Relaxed structures from a DFT study of Y on Si's site in SiO2 (P3221)

They can include metastable forms and reference structures, such as a clean host or a free molecule. Learned potentials proposed many of the starting structures, and made any amorphous part.

A periodic cell (48 O, 23 Si and 1 Y atoms, charge +1), relaxed in HSE06:
72
Lattice="-4.9196 -8.521 0 -9.8392 0 0 0 0 -10.8317" pbc="T T T"
Si -10.896 -2.018 -10.637
O -7.087 -6.028 -10.17
O -11.921 -5.63 -10.231
O -4.63 -1.758 -10.249
O -9.58 -6.81 -9.749
O -4.51 -6.559 -9.686
O -7.02 -2.634 -9.655
O -9.523 -1.735 -9.671
O -2.178 -2.49 -9.593
Si -11.057 -6.521 -9.147
Si -6.011 -6.353 -9.075
Si -3.647 -2.135 -9.034
O -11.894 -7.828 -8.869
Si -8.393 -2.667 -8.888
O -9.024 -4.05 -8.454
O -6.281 -7.814 -8.38
O -4.206 -3.372 -8.188
O -3.529 -0.845 -8.079
Y -13.703 -8.291 -8.034
O -5.905 -5.315 -7.878
O -10.896 -5.66 -7.77
O -8.153 -1.883 -7.362
Si -7.391 -8.449 -7.317
Si -9.96 -4.509 -7.177
Si -4.95 -4.276 -7.088
O -6.907 -1.238 -6.935
O -10.796 -3.249 -6.635
O -8.238 -7.348 -6.546
O -1.483 -0.753 -6.369
O -13.615 -7.523 -6.186
O -5.996 -3.491 -6.171
O -3.867 -4.942 -6.132
O -8.994 -4.957 -5.974
Si -6.299 -2.067 -5.545
Si -1.29 -2.123 -5.534
Si -13.36 -6.268 -5.265
Si -8.391 -6.299 -5.324
O -4.966 -1.447 -4.857
O -11.829 -6.092 -4.775
O -6.931 -6.063 -4.705
O -2.613 -2.52 -4.732
O -9.962 -1.794 -4.505
O -7.402 -2.158 -4.426
O -9.388 -6.822 -4.167
O -4.44 -6.427 -3.939
Si -3.862 -2.103 -3.816
Si -10.861 -6.515 -3.567
Si -5.972 -6.457 -3.469
Si -8.726 -2.087 -3.54
O -4.437 -3.453 -3.143
O -6.392 -7.891 -2.866
O -11.395 -7.858 -2.849
O -8.936 -3.518 -2.848
O -3.382 -1.133 -2.613
O -10.825 -5.307 -2.483
O -8.567 -0.926 -2.434
O -6.117 -5.344 -2.311
Si -5.158 -4.135 -1.868
Si -12.447 -8.413 -1.766
Si -9.854 -4.251 -1.756
Si -2.455 -0.079 -1.808
O -6.102 -3.028 -1.2
O -8.358 -7.53 -1.118
O -13.284 -7.198 -1.121
O -10.66 -3.141 -0.912
O -8.908 -4.98 -0.701
O -4.108 -4.676 -0.75
O -1.539 -0.702 -0.601
O -6.73 -0.615 -0.565
Si -3.497 -5.995 -0.065
Si -8.514 -6.367 -0.026
Si -6.107 -1.972 -0.004

A periodic cell (48 O, 23 Si and 1 Y atoms, charge -1), relaxed in HSE06:
72
Lattice="-4.9196 -8.521 0 -9.8392 0 0 0 0 -10.8317" pbc="T T T"
Si -13.408 -6.229 -10.804
Si -6.152 -1.984 -10.764
O -9.517 -2.049 -10.385
O -11.901 -5.945 -10.313
O -6.969 -5.945 -10.173
O -4.686 -1.719 -10.151
O -2.213 -2.54 -9.774
O -9.418 -6.689 -9.712
O -7.131 -2.553 -9.613
O -4.512 -6.628 -9.548
Si -10.937 -6.625 -9.179
Si -8.673 -2.526 -9.085
Si -3.615 -2.208 -9.055
Si -5.991 -6.366 -8.943
O -11.45 -8.063 -8.827
O -9.151 -4 -8.591
O -6.484 -7.759 -8.307
O -4.112 -3.536 -8.302
O -3.425 -1.045 -7.971
O -8.946 -1.558 -7.882
O -10.969 -5.661 -7.85
O -6.01 -5.204 -7.818
Si -10.022 -4.471 -7.307
Si -7.395 -8.52 -7.222
Y -7.767 -0.004 -7.221
Si -5.104 -4.048 -7.134
O -13.854 -6.957 -6.572
O -10.928 -3.313 -6.627
O -6.048 -2.855 -6.593
O -8.347 -7.473 -6.476
O -9.036 -4.985 -6.135
O -1.568 -0.76 -6.132
O -4.24 -4.523 -5.847
O -6.531 -0.456 -5.611
Si -10.911 -2.154 -5.5
Si -8.536 -6.314 -5.387
Si -3.753 -5.997 -5.361
Si -6.016 -1.895 -5.261
O -9.431 -1.893 -4.896
O -12.052 -5.969 -4.828
O -7.133 -5.986 -4.669
O -4.498 -1.831 -4.728
O -9.606 -6.806 -4.291
O -2.048 -2.577 -4.27
O -4.599 -6.484 -4.067
O -6.982 -2.576 -4.129
Si -11.072 -6.54 -3.678
Si -8.488 -2.292 -3.638
Si -3.49 -2.312 -3.588
Si -6.093 -6.41 -3.515
O -9.062 -3.65 -3.001
O -11.612 -7.859 -2.939
O -6.492 -7.858 -2.94
O -4.072 -3.635 -2.875
O -10.917 -5.437 -2.511
O -8.543 -1.114 -2.526
O -3.402 -1.146 -2.47
O -6.1 -5.305 -2.344
Si -9.992 -4.305 -1.865
Si -7.62 0 -1.805
Si -2.497 0 -1.804
Si -5.071 -4.217 -1.747
O -11.024 -3.216 -1.272
O -13.461 -7.405 -1.085
O -8.323 -7.375 -1.14
O -5.997 -3.084 -1.102
O -8.996 -4.887 -0.735
O -6.696 -0.665 -0.67
O -1.575 -0.664 -0.665
O -4.143 -4.871 -0.608
Si -11.014 -2.115 -0.098
Si -8.412 -6.209 -0.021

A periodic cell (48 O, 23 Si and 1 Y atoms, net moment 1 μB), relaxed in HSE06:
72
Lattice="-4.9196 -8.521 0 -9.8392 0 0 0 0 -10.8317" pbc="T T T"
Si -8.428 -6.291 -10.826
Si -6.177 -1.993 -10.768
O -11.871 -5.889 -10.278
O -9.528 -1.926 -10.169
O -4.705 -1.735 -10.172
O -6.98 -6.067 -10.127
O -2.215 -2.545 -9.813
O -9.448 -6.81 -9.71
O -7.125 -2.632 -9.629
O -4.44 -6.654 -9.55
Si -10.95 -6.654 -9.143
Si -3.603 -2.181 -9.096
Si -5.951 -6.386 -8.954
Si -8.622 -2.649 -9.005
O -11.597 -8.052 -8.805
O -9.18 -4.119 -8.626
O -4.045 -3.499 -8.291
O -6.224 -7.826 -8.233
O -3.397 -0.947 -8.086
Y -13.416 -8.314 -7.838
O -10.956 -5.73 -7.797
O -5.911 -5.238 -7.836
O -8.749 -1.82 -7.67
Si -10.028 -4.514 -7.29
Si -7.35 -8.515 -7.249
Si -5.011 -4.08 -7.145
O -10.955 -3.352 -6.652
O -8.245 -7.389 -6.562
O -6.005 -2.915 -6.63
O -13.827 -7.112 -6.262
O -1.605 -0.816 -6.16
O -9.021 -4.961 -6.105
O -6.669 -0.439 -6.073
O -4.153 -4.572 -5.874
Si -11.02 -2.223 -5.501
Si -8.48 -6.297 -5.401
Si -6.084 -1.869 -5.419
Si -3.685 -5.99 -5.214
O -9.624 -1.932 -4.769
O -4.639 -1.651 -4.752
O -7.08 -5.972 -4.673
O -11.98 -5.904 -4.728
O -2.252 -2.644 -4.367
O -9.552 -6.86 -4.334
O -7.104 -2.314 -4.273
O -4.552 -6.338 -3.894
Si -10.974 -6.534 -3.639
Si -3.635 -2.265 -3.638
Si -8.571 -2.233 -3.606
Si -6.09 -6.395 -3.468
O -11.562 -7.884 -2.971
O -6.482 -7.871 -2.963
O -8.906 -3.649 -2.928
O -4.258 -3.582 -2.948
O -10.763 -5.465 -2.454
O -3.407 -1.153 -2.492
O -8.575 -1.057 -2.496
O -6.19 -5.328 -2.261
Si -12.512 -8.495 -1.811
Si -9.86 -4.31 -1.809
Si -5.146 -4.208 -1.752
Si -2.482 -0.023 -1.825
O -10.861 -3.191 -1.227
O -8.321 -7.41 -1.149
O -13.393 -7.331 -1.114
O -6.065 -3.07 -1.121
O -1.538 -0.665 -0.686
O -8.924 -4.907 -0.642
O -4.159 -4.827 -0.621
O -6.723 -0.652 -0.64
Si -10.955 -2.088 -0.061
Si -13.349 -6.16 -0.009

A periodic cell (48 O, 23 Si and 1 Y atoms, net moment 1 μB), relaxed in HSE06:
72
Lattice="-4.9196 -8.521 0 -9.8392 0 0 0 0 -10.8317" pbc="T T T"
Si -6.131 -1.972 -10.767
O -9.5 -2.144 -10.482
O -11.952 -6.071 -10.278
O -6.986 -5.925 -10.164
O -4.682 -1.689 -10.122
O -2.199 -2.555 -9.788
O -9.427 -6.693 -9.708
O -4.542 -6.66 -9.563
O -7.115 -2.548 -9.622
Si -10.902 -6.509 -9.156
Si -8.674 -2.547 -9.157
Si -3.594 -2.216 -9.055
Si -6.011 -6.368 -8.941
O -11.443 -8.025 -8.711
O -9.119 -4.001 -8.57
O -6.496 -7.763 -8.313
O -4.096 -3.552 -8.322
O -9.03 -1.519 -8.025
O -3.405 -1.07 -7.948
O -10.96 -5.615 -7.825
O -5.993 -5.213 -7.815
Si -9.981 -4.429 -7.268
Si -2.469 0 -7.214
Si -5.084 -4.054 -7.146
Y -7.982 -0.09 -7.048
O -10.887 -3.275 -6.604
O -6.035 -2.865 -6.605
O -8.35 -7.469 -6.485
O -4.057 -6.926 -6.526
O -9.022 -4.985 -6.109
O -1.528 -0.725 -6.123
O -4.201 -4.493 -5.856
O -6.472 -0.468 -5.677
Si -10.883 -2.116 -5.476
Si -8.52 -6.325 -5.375
Si -3.743 -5.954 -5.323
Si -5.964 -1.909 -5.278
O -9.371 -1.835 -4.922
O -12.034 -5.991 -4.828
O -7.116 -5.989 -4.667
O -4.451 -1.831 -4.748
O -9.592 -6.831 -4.29
O -2.002 -2.545 -4.243
O -6.951 -2.555 -4.145
O -4.583 -6.441 -4.03
Si -11.055 -6.567 -3.675
Si -8.458 -2.297 -3.641
Si -3.463 -2.304 -3.584
Si -6.089 -6.394 -3.496
O -9.075 -3.653 -3.039
O -11.603 -7.894 -2.948
O -6.48 -7.845 -2.925
O -4.051 -3.636 -2.889
O -10.906 -5.473 -2.503
O -8.51 -1.151 -2.501
O -3.404 -1.137 -2.469
O -6.108 -5.281 -2.329
Si -10.002 -4.307 -1.892
Si -7.412 -8.519 -1.801
Si -5.057 -4.198 -1.759
Si -7.611 -0.01 -1.799
O -11.067 -3.24 -1.314
O -13.481 -7.407 -1.125
O -8.324 -7.379 -1.129
O -5.96 -3.035 -1.128
O -9.02 -4.884 -0.736
O -1.568 -0.674 -0.67
O -4.14 -4.866 -0.606
O -6.71 -0.619 -0.6
Si -11.022 -2.14 -0.137
Si -3.632 -6.256 0.001
Si -8.41 -6.2 -0.037

A periodic cell (48 O, 23 Si and 1 Y atoms, charge +1, net moment 2 μB), relaxed in HSE06:
72
Lattice="-4.9196 -8.521 0 -9.8392 0 0 0 0 -10.8317" pbc="T T T"
Si -10.942 -1.967 -10.778
O -12.005 -5.949 -10.246
O -7.131 -5.944 -10.136
O -4.814 -1.743 -10.08
O -7.213 -2.824 -9.899
O -2.278 -2.49 -9.821
O -9.613 -1.75 -9.842
O -9.576 -6.852 -9.727
O -4.618 -6.65 -9.61
Si -11.033 -6.578 -9.127
Si -3.668 -2.224 -9.069
Si -6.1 -6.288 -8.988
Si -8.524 -2.689 -8.979
O -11.814 -8.014 -8.756
O -9.205 -4.111 -8.619
O -6.459 -7.742 -8.315
O -4.04 -3.592 -8.319
O -3.476 -1.033 -7.992
Y -14.023 -8.489 -7.933
O -10.974 -5.744 -7.765
O -5.981 -5.218 -7.815
O -8.31 -1.861 -7.647
Si -9.984 -4.557 -7.262
Si -2.5 -0.032 -7.245
Si -4.986 -4.126 -7.126
O -10.847 -3.373 -6.607
O -5.892 -2.94 -6.559
O -13.673 -7.153 -6.495
O -1.307 -0.819 -6.468
O -8.273 -7.586 -6.334
O -8.95 -5.078 -6.157
O -6.487 -0.45 -6.116
O -4.098 -4.671 -5.907
Si -10.903 -2.164 -5.55
Si -6.031 -1.867 -5.383
Si -8.448 -6.344 -5.311
Si -3.615 -6.114 -5.331
O -11.93 -6.016 -4.798
O -9.54 -1.848 -4.787
O -7.014 -5.989 -4.689
O -4.643 -1.555 -4.631
O -2.224 -2.426 -4.487
O -7.058 -2.397 -4.269
O -9.502 -6.756 -4.168
O -4.506 -6.535 -4.045
Si -10.982 -6.47 -3.583
Si -8.507 -2.223 -3.614
Si -3.562 -2.205 -3.626
Si -6.007 -6.421 -3.507
O -4.064 -3.614 -3.014
O -6.469 -7.844 -2.914
O -8.944 -3.619 -2.945
O -11.507 -7.809 -2.843
O -10.93 -5.281 -2.487
O -8.504 -1.059 -2.49
O -6.048 -5.289 -2.358
O -3.288 -1.207 -2.39
Si -12.523 -8.456 -1.774
Si -7.362 -8.517 -1.764
Si -9.921 -4.224 -1.821
Si -5.046 -4.141 -1.848
O -5.922 -2.906 -1.323
O -8.367 -7.431 -1.128
O -13.476 -7.31 -1.132
O -10.74 -3.028 -1.127
O -9.06 -4.937 -0.669
O -4.186 -4.757 -0.608
O -1.484 -0.534 -0.571
O -6.811 -0.598 -0.516
Si -8.542 -6.294 -0.014
Si -3.647 -6.146 -0.028
Si -6.194 -2.011 -0.021

A periodic cell (48 O, 23 Si and 1 Y atoms, net moment 1 μB), relaxed in DD-RSH-CAM:
72
Lattice="-4.9196 -8.521 0 -9.8392 0 0 0 0 -10.8317" pbc="T T T"
Si -13.426 -6.247 -10.824
Si -6.122 -1.958 -10.795
O -9.604 -2.103 -10.36
O -11.944 -5.948 -10.318
O -7.016 -5.964 -10.11
O -4.731 -1.66 -10.096
O -9.468 -6.656 -9.759
O -2.287 -2.521 -9.832
O -7.15 -2.512 -9.672
O -4.542 -6.63 -9.592
Si -10.958 -6.572 -9.213
Si -8.657 -2.64 -9.233
Si -3.63 -2.147 -9.054
Si -5.98 -6.354 -8.942
O -11.479 -7.977 -8.795
O -9.047 -3.943 -8.445
O -4.125 -3.431 -8.271
O -6.424 -7.717 -8.244
O -9.023 -1.526 -8.045
O -3.352 -0.98 -8.026
O -10.945 -5.58 -7.928
O -5.928 -5.183 -7.857
Si -10.002 -4.497 -7.256
Y -12.615 -8.458 -7.151
Si -7.339 -8.515 -7.213
Si -5.068 -4.041 -7.14
O -10.834 -3.311 -6.591
O -13.832 -6.983 -6.498
O -6.044 -2.921 -6.541
O -8.267 -7.522 -6.408
O -1.516 -0.819 -6.191
O -9.056 -5.089 -6.135
O -4.174 -4.539 -5.909
O -6.527 -0.542 -5.62
Si -10.912 -2.166 -5.472
Si -8.544 -6.376 -5.354
Si -3.754 -5.976 -5.332
Si -6.02 -1.96 -5.234
O -9.444 -1.913 -4.872
O -12.076 -5.998 -4.793
O -4.532 -1.875 -4.691
O -7.203 -5.988 -4.594
O -9.654 -6.862 -4.329
O -2.08 -2.562 -4.298
O -4.654 -6.378 -4.08
O -7.015 -2.581 -4.13
Si -11.071 -6.547 -3.676
Si -8.493 -2.279 -3.623
Si -3.49 -2.294 -3.582
Si -6.117 -6.351 -3.491
O -11.62 -7.825 -2.912
O -6.458 -7.784 -2.889
O -9.061 -3.595 -2.947
O -4.049 -3.584 -2.831
O -10.844 -5.437 -2.557
O -8.513 -1.09 -2.552
O -3.35 -1.099 -2.528
O -6.099 -5.235 -2.357
Si -9.961 -4.328 -1.865
Si -12.534 -8.515 -1.814
Si -7.381 -8.511 -1.819
Si -5.045 -4.206 -1.749
O -11.007 -3.293 -1.239
O -13.439 -7.438 -1.061
O -8.268 -7.411 -1.09
O -5.923 -3.083 -1.057
O -8.972 -4.924 -0.752
O -4.148 -4.923 -0.654
O -6.706 -0.687 -0.7
O -1.553 -0.729 -0.736
Si -11.082 -2.16 -0.138
Si -8.409 -6.234 -0.022

A periodic cell (48 O, 23 Si and 1 Y atoms, charge -1), relaxed in DD-RSH-CAM:
72
Lattice="-4.9196 -8.521 0 -9.8392 0 0 0 0 -10.8317" pbc="T T T"
Si -13.42 -6.253 -10.812
Si -6.162 -1.999 -10.767
O -11.952 -5.941 -10.286
O -9.585 -2.088 -10.336
O -7.02 -5.962 -10.125
O -4.747 -1.715 -10.096
O -9.477 -6.651 -9.765
O -2.288 -2.522 -9.834
O -7.182 -2.536 -9.664
O -4.562 -6.62 -9.601
Si -10.961 -6.59 -9.188
Si -8.686 -2.522 -9.085
Si -3.632 -2.166 -9.058
Si -5.995 -6.345 -8.945
O -11.454 -8.011 -8.813
O -9.128 -3.974 -8.556
O -4.093 -3.451 -8.251
O -6.47 -7.693 -8.246
O -3.373 -0.983 -8.04
O -10.945 -5.617 -7.891
O -5.939 -5.17 -7.863
O -8.912 -1.544 -7.902
Si -9.991 -4.48 -7.307
Y -7.737 -0.003 -7.221
Si -2.441 0.001 -7.222
Si -5.073 -4.039 -7.134
O -13.822 -6.972 -6.551
O -10.857 -3.346 -6.581
O -6.025 -2.899 -6.552
O -8.294 -7.535 -6.407
O -9.018 -5.07 -6.186
O -1.554 -0.826 -6.195
O -4.216 -4.548 -5.881
O -6.536 -0.508 -5.626
Si -10.915 -2.174 -5.497
Si -8.554 -6.357 -5.383
Si -3.766 -6.001 -5.36
Si -6.041 -1.929 -5.252
O -12.103 -5.987 -4.777
O -9.481 -1.901 -4.843
O -4.558 -1.869 -4.675
O -7.209 -6.004 -4.608
O -9.667 -6.81 -4.347
O -2.099 -2.559 -4.318
O -7.032 -2.581 -4.156
O -4.667 -6.445 -4.115
Si -11.083 -6.525 -3.676
Si -8.5 -2.268 -3.63
Si -3.499 -2.292 -3.59
Si -6.12 -6.374 -3.51
O -11.598 -7.807 -2.894
O -6.476 -7.791 -2.881
O -9.053 -3.583 -2.937
O -4.049 -3.58 -2.827
O -10.862 -5.403 -2.567
O -8.498 -1.073 -2.565
O -3.351 -1.103 -2.53
O -6.077 -5.248 -2.386
Si -9.966 -4.308 -1.862
Si -5.045 -4.213 -1.75
Si -7.592 -0.001 -1.805
Si -2.468 0 -1.804
O -11.002 -3.273 -1.231
O -8.271 -7.418 -1.079
O -13.416 -7.448 -1.046
O -5.941 -3.118 -1.046
O -8.973 -4.942 -0.784
O -4.135 -4.939 -0.673
O -6.682 -0.717 -0.715
O -1.559 -0.731 -0.725
Si -11.041 -2.151 -0.103
Si -8.42 -6.228 -0.02

A periodic cell (48 O, 23 Si and 1 Y atoms, net moment 1 μB), relaxed in DD-RSH-CAM:
72
Lattice="-4.9196 -8.521 0 -9.8392 0 0 0 0 -10.8317" pbc="T T T"
Si -8.429 -6.32 -10.817
Si -6.197 -1.998 -10.761
O -11.922 -5.868 -10.273
O -7.025 -6.097 -10.064
O -9.611 -1.948 -10.112
O -4.783 -1.719 -10.089
O -2.302 -2.53 -9.887
O -9.51 -6.771 -9.756
O -7.199 -2.607 -9.681
O -4.476 -6.651 -9.591
Si -10.985 -6.616 -9.172
Si -3.62 -2.136 -9.096
Si -5.943 -6.366 -8.951
Si -8.649 -2.636 -9.007
O -11.638 -7.987 -8.834
O -9.174 -4.088 -8.597
O -6.193 -7.762 -8.176
O -4.027 -3.403 -8.226
O -3.321 -0.887 -8.154
O -5.837 -5.196 -7.89
Y -13.421 -8.281 -7.84
O -10.946 -5.698 -7.847
O -8.725 -1.793 -7.702
Si -7.301 -8.518 -7.251
Si -10.007 -4.537 -7.295
Si -4.977 -4.069 -7.143
O -10.884 -3.396 -6.601
O -5.979 -2.965 -6.577
O -8.191 -7.46 -6.493
O -13.764 -7.148 -6.222
O -9.007 -5.053 -6.165
O -1.563 -0.884 -6.234
O -6.643 -0.506 -6.09
O -4.128 -4.62 -5.919
Si -11.023 -2.248 -5.504
Si -8.497 -6.344 -5.399
Si -6.106 -1.912 -5.402
Si -3.692 -6.003 -5.212
O -12.029 -5.912 -4.666
O -9.686 -1.952 -4.704
O -4.7 -1.689 -4.703
O -7.151 -5.991 -4.62
O -9.613 -6.864 -4.384
O -2.312 -2.622 -4.435
O -7.17 -2.318 -4.314
O -4.617 -6.296 -3.945
Si -10.98 -6.516 -3.634
Si -8.587 -2.209 -3.597
Si -3.641 -2.248 -3.643
Si -6.116 -6.355 -3.463
O -11.542 -7.828 -2.916
O -6.47 -7.8 -2.902
O -8.889 -3.581 -2.86
O -4.231 -3.535 -2.906
O -3.356 -1.115 -2.556
O -10.687 -5.435 -2.504
O -8.532 -1.011 -2.544
O -6.174 -5.262 -2.305
Si -12.49 -8.49 -1.811
Si -9.816 -4.319 -1.798
Si -5.123 -4.197 -1.756
Si -2.452 -0.027 -1.826
O -10.82 -3.261 -1.163
O -8.272 -7.467 -1.081
O -13.357 -7.364 -1.079
O -5.997 -3.086 -1.064
O -1.517 -0.74 -0.752
O -8.88 -4.967 -0.686
O -4.168 -4.886 -0.671
O -6.723 -0.699 -0.681
Si -10.982 -2.126 -0.064
Si -13.366 -6.179 -0.019

A periodic cell (48 O, 23 Si and 1 Y atoms, charge +1, net moment 2 μB), relaxed in DD-RSH-CAM:
72
Lattice="-4.9196 -8.521 0 -9.8392 0 0 0 0 -10.8317" pbc="T T T"
Si -10.979 -2.016 -10.786
O -12.051 -5.945 -10.235
O -7.154 -6.025 -10.07
O -7.323 -2.795 -9.992
O -4.949 -1.713 -9.974
O -2.416 -2.424 -9.936
O -9.627 -6.816 -9.778
O -9.722 -1.793 -9.794
O -4.625 -6.668 -9.618
Si -11.052 -6.545 -9.157
Si -3.715 -2.137 -9.077
Si -6.072 -6.287 -8.973
Si -8.576 -2.687 -9.013
O -11.825 -7.968 -8.762
O -9.205 -4.104 -8.621
O -6.388 -7.683 -8.207
O -4.02 -3.454 -8.245
O -3.415 -0.924 -8.081
Y -13.992 -8.495 -7.889
O -5.901 -5.154 -7.895
O -10.966 -5.727 -7.811
O -8.305 -1.869 -7.711
Si -9.955 -4.594 -7.287
Si -2.439 -0.038 -7.233
Si -4.96 -4.093 -7.132
O -10.765 -3.441 -6.562
O -5.893 -2.988 -6.493
O -1.287 -0.916 -6.531
O -13.631 -7.209 -6.423
O -8.923 -5.205 -6.256
O -8.172 -7.672 -6.238
O -6.385 -0.514 -6.159
O -4.088 -4.715 -5.967
Si -10.917 -2.214 -5.566
Si -6.04 -1.903 -5.354
Si -8.462 -6.396 -5.316
Si -3.639 -6.115 -5.321
O -11.999 -5.986 -4.731
O -9.626 -1.873 -4.73
O -7.105 -5.965 -4.621
O -2.293 -2.443 -4.585
O -4.704 -1.637 -4.545
O -9.578 -6.771 -4.251
O -7.141 -2.336 -4.306
O -4.586 -6.467 -4.083
Si -10.996 -6.441 -3.589
Si -8.545 -2.169 -3.601
Si -3.545 -2.22 -3.629
Si -6.045 -6.346 -3.495
O -6.465 -7.736 -2.852
O -3.997 -3.59 -2.939
O -8.92 -3.519 -2.854
O -11.516 -7.736 -2.809
O -8.501 -0.97 -2.55
O -10.829 -5.256 -2.535
O -3.197 -1.178 -2.479
O -6.03 -5.193 -2.396
Si -12.523 -8.426 -1.786
Si -9.855 -4.245 -1.798
Si -5.011 -4.118 -1.824
Si -2.388 -0.01 -1.775
O -5.838 -2.888 -1.272
O -13.459 -7.313 -1.108
O -8.309 -7.54 -1.03
O -10.706 -3.161 -1.008
O -8.963 -5.03 -0.745
O -1.404 -0.626 -0.677
O -4.22 -4.803 -0.603
O -6.829 -0.619 -0.575
Si -8.522 -6.35 -0.007
Si -3.666 -6.161 -0.022
Si -6.239 -1.999 -0.023

A periodic cell (48 O and 24 Si atoms), relaxed in DD-RSH-CAM:
72
Lattice="-4.9196 -8.521 0 -9.8392 0 0 0 0 -10.8317" pbc="T T T"
Si -13.428 -6.309 -10.825
Si -8.53 -6.331 -10.828
Si -6.039 -2.062 -10.822
Si -10.965 -2.05 -10.816
O -7.115 -6.075 -10.15
O -12.022 -6.058 -10.123
O -9.549 -1.798 -10.137
O -4.625 -1.83 -10.13
O -9.569 -6.78 -9.709
O -4.65 -6.731 -9.715
O -7.091 -2.485 -9.703
O -2.161 -2.516 -9.7
Si -10.974 -6.511 -9.013
Si -6.058 -6.47 -9.025
Si -8.505 -2.242 -9.02
Si -3.57 -2.243 -9.012
O -11.462 -7.852 -8.31
O -6.524 -7.792 -8.276
O -8.988 -3.591 -8.331
O -4.035 -3.564 -8.265
O -5.942 -5.289 -7.962
O -10.832 -5.366 -7.914
O -8.395 -1.098 -7.914
O -3.438 -1.069 -7.946
Si -12.403 -8.519 -7.213
Si -7.452 -8.515 -7.205
Si -9.906 -4.271 -7.222
Si -5.015 -4.24 -7.207
O -8.401 -7.454 -6.493
O -13.325 -7.41 -6.544
O -10.818 -3.172 -6.523
O -5.93 -3.133 -6.526
O -8.984 -4.958 -6.119
O -4.157 -4.958 -6.071
O -6.592 -0.673 -6.079
O -1.613 -0.697 -6.112
Si -8.539 -6.305 -5.401
Si -3.646 -6.309 -5.404
Si -10.997 -2.048 -5.411
Si -6.092 -2.022 -5.401
O -7.146 -6.072 -4.678
O -12.091 -6.047 -4.686
O -9.618 -1.793 -4.656
O -4.697 -1.746 -4.679
O -2.251 -2.522 -4.352
O -4.694 -6.809 -4.316
O -9.622 -6.73 -4.317
O -7.149 -2.511 -4.316
Si -11.018 -6.495 -3.599
Si -6.081 -6.537 -3.59
Si -8.537 -2.258 -3.585
Si -3.631 -2.254 -3.61
O -6.56 -7.879 -2.89
O -11.476 -7.849 -2.899
O -9.003 -3.611 -2.895
O -4.125 -3.608 -2.937
O -10.881 -5.355 -2.495
O -5.925 -5.405 -2.481
O -3.45 -1.155 -2.469
O -8.372 -1.131 -2.473
Si -9.935 -4.286 -1.796
Si -5.007 -4.297 -1.804
Si -7.452 -0.032 -1.786
Si -2.552 -0.042 -1.779
O -13.299 -7.473 -1.075
O -8.412 -7.475 -1.099
O -10.84 -3.174 -1.107
O -5.928 -3.213 -1.088
O -9.026 -4.988 -0.688
O -4.056 -4.969 -0.715
O -6.509 -0.716 -0.697
O -1.629 -0.699 -0.659

A periodic cell (48 O, 23 Si and 1 Y atoms, charge +2, net moment 1 μB), relaxed in HSE06:
72
Lattice="-4.9196 -8.521 0 -9.8392 0 0 0 0 -10.8317" pbc="T T T"
Si -1.113 -1.921 -10.751
O -7.094 -6.076 -10.202
O -11.96 -5.929 -10.211
O -7.385 -2.872 -10.071
O -2.348 -2.473 -9.9
O -4.944 -1.893 -9.946
O -9.544 -6.883 -9.671
O -9.704 -1.636 -9.691
O -4.565 -6.565 -9.562
Si -10.996 -6.566 -9.09
Si -6.074 -6.182 -9.011
Si -8.553 -2.68 -9.002
Si -3.665 -2.196 -9.035
O -11.92 -7.934 -8.805
O -9.271 -4.06 -8.593
O -6.357 -7.552 -8.14
O -3.853 -3.497 -8.104
O -3.406 -0.881 -8.118
O -6.04 -4.937 -8.011
Y -9.103 -0.021 -7.977
O -10.959 -5.762 -7.707
O -8.166 -1.826 -7.717
Si -7.371 -8.497 -7.234
Si -9.973 -4.564 -7.216
Si -4.922 -4.162 -7.104
O -1.225 -0.84 -6.554
O -10.819 -3.412 -6.493
O -4.107 -5.398 -6.334
O -5.662 -2.935 -6.337
O -8.254 -7.665 -6.219
O -8.875 -5.115 -6.194
O -12.905 -8.027 -6.027
O -6.624 -0.065 -6.017
Si -1.302 -2.164 -5.546
Si -6.286 -1.708 -5.437
Si -13.227 -6.436 -5.304
Si -8.37 -6.337 -5.29
O -2.786 -2.272 -4.964
O -11.825 -5.956 -4.752
O -6.886 -5.985 -4.776
O -7.596 -2.253 -4.736
O -10.123 -1.893 -4.359
O -5.124 -1.373 -4.367
O -4.463 -6.82 -4.188
O -9.379 -6.651 -4.078
Si -3.825 -2.108 -3.734
Si -5.935 -6.506 -3.58
Si -8.724 -2.155 -3.605
Si -10.864 -6.392 -3.509
O -4.135 -3.596 -3.164
O -6.521 -7.864 -2.979
O -11.441 -7.699 -2.776
O -8.793 -3.571 -2.845
O -8.456 -0.956 -2.572
O -10.887 -5.148 -2.49
O -3.258 -1.259 -2.493
O -5.873 -5.398 -2.426
Si -4.976 -4.173 -1.909
Si -12.463 -8.43 -1.769
Si -9.811 -4.197 -1.766
Si -2.464 -0.037 -1.821
O -5.885 -2.982 -1.347
O -8.432 -7.546 -1.132
O -13.435 -7.33 -1.071
O -10.563 -3.001 -1.014
O -9.015 -5.032 -0.666
O -4.077 -4.744 -0.672
O -6.746 -0.651 -0.576
O -1.476 -0.532 -0.631
Si -6.229 -2.09 -0.059
Si -8.537 -6.398 -0.02
Si -3.595 -6.122 -0.021
